Relaxed structures: MgZn5S5Se

In MgZn5S5Se, one Zn atom in 20 (site 3 of 5) was replaced by Ga or Au. All runs used one cell of 48 atoms, in which the atoms and the lattice relaxed.

MgZn5S5Se (Pm), relaxed in r2SCAN:
{"group": "Pm", "cell": {"a": 6.72, "b": 3.873, "c": 9.488, "beta": 90.05}, "sites": [["Mg", "1a", 0.0017, 0, 0.9973], ["S", "1a", 0.0015, 0, 0.2544], ["S", "1a", 0.3341, 0, 0.5802], ["S", "1a", 0.6561, 0, 0.9198], ["S", "1b", 0.1776, 0.5, 0.9102], ["S", "1b", 0.4987, 0.5, 0.2498], ["Se", "1b", 0.8327, 0.5, 0.5858], ["Zn", "1a", 0.3349, 0, 0.333], ["Zn", "1a", 0.6543, 0, 0.6738], ["Zn", "1b", 0.1786, 0.5, 0.6646], ["Zn", "1b", 0.4981, 0.5, 0.0023], ["Zn", "1b", 0.8317, 0.5, 0.3287]]}

MgZn5S5Se (Pm), relaxed in PBEsol:
{"group": "Pm", "cell": {"a": 6.686, "b": 3.851, "c": 9.438, "beta": 90.07}, "sites": [["Mg", "1a", 0.0015, 0, 0.9973], ["S", "1a", 0.0016, 0, 0.2555], ["S", "1a", 0.3343, 0, 0.5798], ["S", "1a", 0.6548, 0, 0.9198], ["S", "1b", 0.1789, 0.5, 0.9092], ["S", "1b", 0.4987, 0.5, 0.2499], ["Se", "1b", 0.8327, 0.5, 0.586], ["Zn", "1a", 0.3352, 0, 0.3329], ["Zn", "1a", 0.6539, 0, 0.6741], ["Zn", "1b", 0.1791, 0.5, 0.664], ["Zn", "1b", 0.4981, 0.5, 0.0027], ["Zn", "1b", 0.8314, 0.5, 0.3288]]}

Ga substituting for Zn (site 3 of 5) in MgZn5S5Se (Pm), 1 in 20, relaxed in r2SCAN:
48
Lattice="-6.7279 7.7799 0.0029 -6.7279 -7.7799 0.0029 6.7239 0 9.525" pbc="T T T"
Zn -10.107 -1.981 0.032
Zn -3.379 -1.909 0.029
Ga -10.068 1.945 0.041
Zn -3.383 1.945 0.026
S -6.722 -3.89 2.428
S -3.379 -1.947 2.382
S -6.719 0.006 2.416
S 0.006 0 2.425
S -3.377 1.945 2.381
S -6.719 3.884 2.416
S -3.379 5.837 2.382
S -3.382 -5.835 2.495
Zn -1.131 -1.953 3.12
Zn -7.859 -1.937 3.123
Zn -1.135 1.945 3.132
Zn -4.492 -3.868 3.212
Zn -4.476 0.001 3.17
Zn 2.236 -0.022 3.209
Zn -7.841 1.945 3.161
Zn -4.476 3.889 3.17
S -4.483 0 5.523
S -4.483 3.89 5.523
Se -1.131 -5.835 5.593
S -4.495 -3.88 5.556
Se -1.123 -1.964 5.562
Se -7.851 -1.926 5.564
S 2.233 -0.01 5.553
Se -1.13 1.945 5.578
Zn 1.195 -1.956 6.342
Zn -5.533 -1.934 6.345
Zn -5.53 1.945 6.308
Zn 1.197 1.945 6.338
Zn -2.332 -3.889 6.424
Zn -2.317 -0.02 6.377
Zn 4.396 -0.001 6.421
Zn -2.317 3.91 6.377
S 1.194 -1.962 8.676
S -5.534 -1.928 8.679
S -2.285 -0.083 8.718
S -5.567 1.945 8.65
S 1.181 1.945 8.673
S -2.285 3.973 8.718
S -2.325 -3.906 8.762
S 4.403 0.016 8.759
Mg -0.009 -3.886 9.509
Mg -6.737 -0.004 9.512
Mg 0.028 -0.013 9.498
Mg 0.028 3.903 9.498

Ga substituting for Zn (site 3 of 5) in MgZn5S5Se (Pm), 1 in 20, relaxed in PBEsol:
48
Lattice="-6.6969 7.7336 0.0018 -6.6969 -7.7336 0.0018 6.6944 0 9.474" pbc="T T T"
Zn -10.062 -1.963 0.036
Zn -3.365 -1.904 0.034
Ga -10.039 1.933 0.039
Zn -3.368 1.933 0.028
S -6.687 -3.867 2.425
S -3.359 -1.935 2.37
S -6.683 0.004 2.416
S 0.01 0.001 2.423
S -3.359 1.933 2.368
S -6.683 3.862 2.416
S -3.359 5.802 2.37
S -3.358 -5.8 2.466
Zn -7.822 -1.927 3.108
Zn -1.125 -1.94 3.106
Zn -7.801 1.933 3.14
Zn -1.13 1.933 3.115
Zn -4.467 -3.844 3.187
Zn -4.45 0.001 3.151
Zn 2.23 -0.023 3.185
Zn -4.45 3.866 3.151
S -4.47 -3.858 5.517
Se -7.814 -1.918 5.539
Se -1.117 -1.949 5.538
S -4.46 -0.001 5.489
S 2.227 -0.009 5.515
Se -1.122 1.933 5.55
S -4.46 3.868 5.489
Se -1.128 -5.8 5.562
Zn -5.503 -1.924 6.303
Zn 1.193 -1.942 6.301
Zn -2.31 -0.015 6.347
Zn -5.502 1.933 6.262
Zn 1.197 1.933 6.296
Zn -2.31 3.882 6.347
Zn -2.323 -3.865 6.389
Zn 4.374 -0.002 6.388
S 1.198 -1.951 8.62
S -5.499 -1.916 8.622
S -5.541 1.933 8.588
S 1.186 1.933 8.616
S -2.325 -3.879 8.713
S -2.285 -0.068 8.678
S 4.372 0.012 8.711
S -2.285 3.935 8.678
Mg -0.016 -3.859 9.458
Mg 0.031 -0.012 9.45
Mg 0.031 3.879 9.45
Mg -0.016 7.726 9.458

Au substituting for Zn (site 3 of 5) in MgZn5S5Se (Pm), 1 in 20, spin-polarized, relaxed in r2SCAN:
48
Lattice="-6.6776 7.8175 -0.0379 -6.6776 -7.8175 -0.0379 6.7314 0 9.5516" pbc="T T T"
Zn -10.075 -2.087 0
Zn -3.398 -1.822 0.038
Zn -3.375 1.954 0.018
S -3.295 -5.863 2.414
S -6.64 -3.92 2.389
S -3.339 -1.946 2.372
S -6.659 0.002 2.39
S 0.037 0.011 2.427
S -3.34 1.954 2.37
S -6.659 3.907 2.39
S -3.339 5.855 2.372
Zn -4.395 -3.932 3.15
Zn -7.772 -1.963 3.069
Zn -1.095 -1.946 3.107
Zn -11.073 0.023 3.112
Zn -4.427 -0.001 3.147
Zn -7.779 1.954 3.111
Zn -1.103 1.954 3.139
Zn -4.427 3.909 3.147
S -4.427 -3.912 5.51
S -4.434 -0.01 5.488
S 2.25 0.003 5.548
S -4.434 3.919 5.488
Se -1.094 -5.863 5.581
Se -1.09 -1.972 5.552
Se -1.114 1.954 5.595
Se -1.09 5.881 5.552
Zn -5.456 -1.961 6.301
Zn 1.221 -1.947 6.339
Zn -5.454 1.954 6.259
Zn 1.215 1.954 6.344
Zn -2.28 -3.914 6.407
Zn -2.291 -0.031 6.373
Zn 4.398 0.006 6.445
Zn -2.291 3.94 6.373
S -5.472 -1.98 8.635
S -5.424 1.954 8.554
S -2.228 -3.96 8.743
S 1.206 -1.929 8.673
S -2.272 -0.216 8.698
S 1.197 1.954 8.682
S -2.272 4.125 8.698
S 4.449 0.051 8.781
Au -3.015 1.954 9.323
Mg 0.109 -3.924 9.494
Mg -6.569 0.015 9.456
Mg 0.02 0.006 9.508
Mg 0.02 3.903 9.508

Au substituting for Zn (site 3 of 5) in MgZn5S5Se (Pm), 1 in 20, spin-polarized, relaxed in PBEsol:
48
Lattice="-6.667 7.7316 0.0102 -6.667 -7.7316 0.0102 6.6524 0 9.4621" pbc="T T T"
Zn -10.014 -1.981 0.034
Zn -3.347 -1.885 0.024
Zn -3.351 1.933 0.032
Au -9.914 1.933 0.1
S -6.663 -3.867 2.438
S -3.356 -1.934 2.363
S -6.671 0.007 2.419
S 0.004 0.001 2.428
S -3.352 1.933 2.37
S -6.671 3.859 2.419
S -3.356 5.8 2.363
S -3.365 -5.799 2.514
Zn -7.798 -1.927 3.106
Zn -1.131 -1.938 3.096
Zn -4.441 -0.003 3.146
Zn -7.791 1.933 3.133
Zn -1.129 1.933 3.122
Zn -4.441 3.869 3.146
Zn -4.443 -3.851 3.197
Zn 2.224 -0.015 3.187
S -4.457 -3.855 5.531
Se -1.12 -1.956 5.525
Se -7.787 -1.909 5.535
S -4.45 -0.006 5.478
S 2.209 -0.01 5.521
S -4.45 3.871 5.478
Se -1.121 -5.799 5.562
Se -1.136 1.933 5.556
Zn -5.487 -1.921 6.316
Zn 1.18 -1.945 6.306
Zn -5.457 1.933 6.275
Zn 1.179 1.933 6.299
Zn -2.316 -3.867 6.404
Zn -2.31 -0.027 6.361
Zn 4.351 0.002 6.394
Zn -2.31 3.893 6.361
S -5.496 -1.943 8.626
S 1.171 -1.923 8.616
S -5.518 1.933 8.562
S 1.166 1.933 8.614
S -2.299 -3.894 8.72
S -2.308 -0.122 8.651
S 4.368 0.029 8.71
S -2.308 3.988 8.651
Mg -0.03 0.006 9.439
Mg -0.03 3.86 9.439
Mg 0.027 -3.871 9.457
Mg -6.64 0.005 9.467
